Computed properties of Sn3SiCGe3 (Amm2)

Sn3SiCGe3 was derived from Si4CGe3 (Amm2; itself made from Si by substitution) by replacing 75% of the Si by Sn in an ordered pattern.

The geometry is from r2SCAN (our DFT code, 500 eV cutoff) under symmetry constraints. Values from the hybrid HSE06 (our DFT code) and PBEsol (our DFT code) follow a separate relaxation.

Computing times, on virtual CPUs of a shared AMD EPYC server
Method | k-points | One run
r2SCAN (our DFT code) | 10×7×7 | 2.5 min on 1 CPU
PBEsol (our DFT code) | 10×7×7 | 94 s on 1 CPU
mBEEF (VASP) | 10×7×7 | not given
r2SCAN (our DFT code, second run) | 10×7×7 | 2.6 min on 4 CPUs
HSE06 (our DFT code) | 10×7×7 | 2.5 min on 12 CPUs
One run is the wall time to compute the 8-atom cell from scratch, at fixed geometry with those k-points, plus any analysis of its bands, orbitals and charges, which differs between methods.

The formation energy's elemental references include diamond-cubic C. The hardness isn't simulated, but is estimated as 0.151 times the shear modulus, by Teter's empirical rule. In tests on known covalent crystals, that was typically within 20% of the measured hardness, and at times 50% off. It leaves out the hardening of real samples by alloying, dopants and other defects. HSE06 tends to make a metal's bands too wide and its moments too large, so a GGA is often nearer to measurement.

{"space_group": "Amm2 (No. 38)", "abc_angstrom": [4.067, 8.156, 11.489], "angles": [90, 90, 90], "sites": [["C", "2a", 0, 0, 0.371], ["Sn", "4d", 0, 0.2273, 0.4872], ["Si", "2a", 0, 0, 0.8758], ["Sn", "2b", 0.5, 0, 0.7471], ["Ge", "4e", 0.5, 0.2346, 0.1293], ["Ge", "2b", 0.5, 0, 0.2731]]}

Property | r2SCAN | HSE06 | PBEsol
Formation energy (eV/atom) | 0.481 | 0.518 | 0.464
Volume per atom (Å³) | 23.82 | 23.70 | 23.50
Bulk modulus (GPa) | n/a | n/a | 63
Vickers hardness estimate (GPa) | n/a | n/a | 4.1

It has no band gap in r2SCAN. It has none in HSE06 either. The tight-binding model GFN1-xTB has no result, as it relaxes the crystal to another structure. The machine-learned potential SevenNet-0 has no result, as it relaxes the crystal to another structure.

At 0 K, r2SCAN finds no imaginary vibration at the zone centre. In r2SCAN it is unstable against its elements.